Relaxed structures: Ti6GaC

In Ti6GaC, one C atom in 4 was replaced by N or P. All runs used one cell of 32 atoms, in which the atoms and the lattice relaxed.

Ti6GaC (R-3), relaxed in r2SCAN+SOC:
{"group": "R-3", "cell": {"a": 7.807, "c": 7.067}, "sites": [["C", "3b", 0, 0, 0.5], ["Ga", "3a", 0, 0, 0], ["Ti", "18f", 0.0763, 0.8279, 0.6642]]}

N substituting for C in Ti6GaC (R-3), 1 in 4, relaxed in r2SCAN:
{"group": "R-3", "cell": {"a": 7.801, "c": 28.152}, "sites": [["C", "3a", 0, 0, 0], ["C", "6c", 0, 0, 0.2499], ["Ga", "6c", 0, 0, 0.125], ["Ga", "6c", 0, 0, 0.3749], ["N", "3b", 0, 0, 0.5], ["Ti", "18f", 0.0774, 0.2492, 0.0411], ["Ti", "18f", 0.0775, 0.2498, 0.2907], ["Ti", "18f", 0.0792, 0.2506, 0.7909], ["Ti", "18f", 0.0795, 0.2489, 0.5402]]}

N substituting for C in Ti6GaC (R-3), 1 in 4, relaxed in PBEsol:
{"group": "R-3", "cell": {"a": 7.711, "c": 28.02}, "sites": [["C", "3a", 0, 0, 0], ["C", "6c", 0, 0, 0.2499], ["Ga", "6c", 0, 0, 0.1251], ["Ga", "6c", 0, 0, 0.3749], ["N", "3b", 0, 0, 0.5], ["Ti", "18f", 0.0716, 0.2472, 0.0417], ["Ti", "18f", 0.0717, 0.248, 0.2913], ["Ti", "18f", 0.0733, 0.2488, 0.7914], ["Ti", "18f", 0.0734, 0.2469, 0.5407]]}

N substituting for C in Ti6GaC (R-3), 1 in 4, relaxed in r2SCAN+SOC:
{"group": "R-3", "cell": {"a": 7.801, "c": 28.149}, "sites": [["C", "3b", 0, 0, 0.5], ["C", "6c", 0, 0, 0.2501], ["Ga", "6c", 0, 0, 0.1251], ["Ga", "6c", 0, 0, 0.375], ["N", "3a", 0, 0, 0], ["Ti", "18f", 0.0775, 0.8283, 0.5411], ["Ti", "18f", 0.0776, 0.8278, 0.7907], ["Ti", "18f", 0.0792, 0.8286, 0.2908], ["Ti", "18f", 0.0795, 0.8306, 0.0402]]}

P substituting for C in Ti6GaC (R-3), 1 in 4, relaxed in r2SCAN:
{"group": "R-3", "cell": {"a": 7.782, "c": 28.953}, "sites": [["C", "3a", 0, 0, 0], ["C", "6c", 0, 0, 0.2493], ["Ga", "6c", 0, 0, 0.1248], ["Ga", "6c", 0, 0, 0.374], ["P", "3b", 0, 0, 0.5], ["Ti", "18f", 0.0535, 0.2402, 0.7931], ["Ti", "18f", 0.0628, 0.259, 0.5486], ["Ti", "18f", 0.0631, 0.2411, 0.2924], ["Ti", "18f", 0.0645, 0.2442, 0.0411]]}

P substituting for C in Ti6GaC (R-3), 1 in 4, relaxed in PBEsol:
{"group": "R-3", "cell": {"a": 7.683, "c": 28.794}, "sites": [["C", "3b", 0, 0, 0.5], ["C", "6c", 0, 0, 0.2514], ["Ga", "6c", 0, 0, 0.1261], ["Ga", "6c", 0, 0, 0.3753], ["P", "3a", 0, 0, 0], ["Ti", "18f", 0.0469, 0.8078, 0.2942], ["Ti", "18f", 0.0586, 0.8002, 0.0495], ["Ti", "18f", 0.0587, 0.8203, 0.7928], ["Ti", "18f", 0.0591, 0.8166, 0.5417]]}

P substituting for C in Ti6GaC (R-3), 1 in 4, relaxed in r2SCAN+SOC:
{"group": "R-3", "cell": {"a": 7.783, "c": 28.947}, "sites": [["C", "3b", 0, 0, 0.5], ["C", "6c", 0, 0, 0.2507], ["Ga", "6c", 0, 0, 0.126], ["Ga", "6c", 0, 0, 0.3753], ["P", "3a", 0, 0, 0], ["Ti", "18f", 0.0536, 0.8134, 0.2931], ["Ti", "18f", 0.0629, 0.8038, 0.0486], ["Ti", "18f", 0.0633, 0.8221, 0.7923], ["Ti", "18f", 0.0648, 0.8204, 0.541]]}
